Relaxed structures: GaN

One point defect at a time was put into GaN: Ga vacancy; N vacancy; N interstitial. The perfect cell has 32 atoms. Its lattice was held, and the atoms relaxed.

A neutral Ga vacancy in GaN (F-43m), 32-atom cell, spin-polarized, relaxed in LDA (Quantum ESPRESSO):
{"group": "I-43m", "cell": {"a": 8.917}, "sites": [["Ga", "6b", 0, 0, 0.5], ["Ga", "24g", 0.0025, 0.2494, 0.7506], ["N", "8c", 0.1364, 0.1364, 0.1364], ["N", "24g", 0.1242, 0.375, 0.375]]}

A neutral N vacancy in GaN (F-43m), 32-atom cell, spin-polarized, relaxed in LDA (Quantum ESPRESSO):
{"group": "I-43m", "cell": {"a": 8.917}, "sites": [["Ga", "8c", 0.1211, 0.1211, 0.8789], ["Ga", "24g", 0.1251, 0.3748, 0.6252], ["N", "6b", 0, 0, 0.5], ["N", "24g", 0.0002, 0.2489, 0.2489]]}

A neutral N interstitial in GaN (F-43m), 32-atom cell, spin-polarized, relaxed in LDA (Quantum ESPRESSO):
33
Lattice="4.4586 4.4586 -4.4586 4.4586 4.4586 4.4586 4.4586 -4.4586 4.4586" pbc="T T T"
Ga 4.394 2.269 -2.176
N 5.639 3.327 -1.158
N 3.295 1.138 -1.053
N 7.781 5.597 -1.133
Ga 4.648 4.539 -0.075
Ga 6.68 2.203 0.012
Ga 8.855 4.452 0.012
Ga 8.853 8.845 -0.01
Ga 4.394 0.015 0.078
N 3.309 -1.131 1.137
N 7.767 -1.131 1.136
N 5.639 1.033 1.136
N 9.896 1.033 1.137
N 3.976 3.328 1.137
N 7.767 3.328 1.136
N 5.639 5.623 1.137
N 9.896 5.622 1.136
Ga 2.223 0.015 2.195
Ga 6.682 -0.072 2.282
Ga 4.648 2.117 2.348
Ga 8.855 2.203 2.261
Ga 6.68 4.452 2.261
Ga 10.887 4.539 2.348
N 5.437 -1.131 3.3
N 12.213 5.517 3.326
N 7.781 1.058 3.406
N 5.639 3.328 3.431
N 9.896 3.327 3.431
Ga 6.429 -2.342 4.384
Ga 11.141 2.269 4.449
Ga 6.682 2.182 4.537
N 7.101 -1.131 5.595
Ga 8.853 2.182 6.654
